Relaxed structures: Ag2Ni3Sn2

A uniaxial stress strained Ag2Ni3Sn2 along [010]. Positive strain is tensile. Indices refer to the conventional cell of the ordered crystal (C2/m). The atoms and the rest of the lattice relaxed, so that the only stress is the imposed one.

Ag2Ni3Sn2 (C2/m), relaxed in rSCAN (VASP):
{"group": "C2/m", "cell": {"a": 11.853, "b": 4.001, "c": 5.334, "beta": 109.7}, "sites": [["Ag", "4i", 0.1819, 0, 0.8256], ["Ni", "2a", 0, 0, 0], ["Ni", "4i", 0.2094, 0, 0.3478], ["Sn", "4i", 0.0737, 0.5, 0.3132]]}

Ag2Ni3Sn2 (C2/m), -1.5% uniaxial strain along [010], relaxed in PBE (VASP):
{"group": "C2/m", "cell": {"a": 12.103, "b": 3.996, "c": 5.417, "beta": 110.15}, "sites": [["Ag", "4i", 0.1801, 0, 0.8236], ["Ni", "2a", 0, 0, 0], ["Ni", "4i", 0.2097, 0, 0.346], ["Sn", "4i", 0.0726, 0.5, 0.318]]}

Ag2Ni3Sn2 (C2/m), -1.5% uniaxial strain along [010], relaxed in rSCAN (VASP):
{"group": "C2/m", "cell": {"a": 11.959, "b": 3.941, "c": 5.348, "beta": 109.77}, "sites": [["Ag", "4i", 0.1805, 0, 0.8248], ["Ni", "2a", 0, 0, 0], ["Ni", "4i", 0.2095, 0, 0.3468], ["Sn", "4i", 0.0736, 0.5, 0.3168]]}

Ag2Ni3Sn2 (C2/m), -0.75% uniaxial strain along [010], relaxed in PBE (VASP):
{"group": "C2/m", "cell": {"a": 12.048, "b": 4.026, "c": 5.411, "beta": 110.12}, "sites": [["Ag", "4i", 0.1808, 0, 0.8239], ["Ni", "2a", 0, 0, 0], ["Ni", "4i", 0.2096, 0, 0.3466], ["Sn", "4i", 0.0726, 0.5, 0.3162]]}

Ag2Ni3Sn2 (C2/m), -0.75% uniaxial strain along [010], relaxed in rSCAN (VASP):
{"group": "C2/m", "cell": {"a": 11.905, "b": 3.971, "c": 5.339, "beta": 109.71}, "sites": [["Ag", "4i", 0.1812, 0, 0.8251], ["Ni", "2a", 0, 0, 0], ["Ni", "4i", 0.2095, 0, 0.347], ["Sn", "4i", 0.0738, 0.5, 0.3149]]}

Ag2Ni3Sn2 (C2/m), +0.75% uniaxial strain along [010], relaxed in PBE (VASP):
{"group": "C2/m", "cell": {"a": 11.941, "b": 4.087, "c": 5.399, "beta": 110.07}, "sites": [["Ag", "4i", 0.1823, 0, 0.8247], ["Ni", "2a", 0, 0, 0], ["Ni", "4i", 0.2096, 0, 0.3476], ["Sn", "4i", 0.0726, 0.5, 0.3126]]}

Ag2Ni3Sn2 (C2/m), +0.75% uniaxial strain along [010], relaxed in rSCAN (VASP):
{"group": "C2/m", "cell": {"a": 11.8, "b": 4.031, "c": 5.328, "beta": 109.72}, "sites": [["Ag", "4i", 0.1826, 0, 0.8258], ["Ni", "2a", 0, 0, 0], ["Ni", "4i", 0.2094, 0, 0.3481], ["Sn", "4i", 0.0737, 0.5, 0.3115]]}

Ag2Ni3Sn2 (C2/m), +1.5% uniaxial strain along [010], relaxed in PBE (VASP):
{"group": "C2/m", "cell": {"a": 11.89, "b": 4.117, "c": 5.393, "beta": 110.06}, "sites": [["Ag", "4i", 0.183, 0, 0.8252], ["Ni", "2a", 0, 0, 0], ["Ni", "4i", 0.2096, 0, 0.3481], ["Sn", "4i", 0.0726, 0.5, 0.311]]}

Ag2Ni3Sn2 (C2/m), +1.5% uniaxial strain along [010], relaxed in rSCAN (VASP):
{"group": "C2/m", "cell": {"a": 11.755, "b": 4.061, "c": 5.322, "beta": 109.74}, "sites": [["Ag", "4i", 0.1833, 0, 0.8266], ["Ni", "2a", 0, 0, 0], ["Ni", "4i", 0.2093, 0, 0.3491], ["Sn", "4i", 0.0736, 0.5, 0.3099]]}

Ag2Ni3Sn2 (C2/m), +1.5% uniaxial strain along [010], other dimensions held, relaxed in PBE (VASP):
{"group": "C2/m", "cell": {"a": 11.994, "b": 4.117, "c": 5.405, "beta": 110.09}, "sites": [["Ag", "4i", 0.1829, 0, 0.8257], ["Ni", "2a", 0, 0, 0], ["Ni", "4i", 0.2094, 0, 0.3483], ["Sn", "4i", 0.0734, 0.5, 0.3117]]}

Ag2Ni3Sn2 (C2/m), +1.5% uniaxial strain along [010], other dimensions held, relaxed in rSCAN (VASP):
{"group": "C2/m", "cell": {"a": 11.852, "b": 4.061, "c": 5.333, "beta": 109.69}, "sites": [["Ag", "4i", 0.1832, 0, 0.827], ["Ni", "2a", 0, 0, 0], ["Ni", "4i", 0.2092, 0, 0.3492], ["Sn", "4i", 0.0746, 0.5, 0.3103]]}
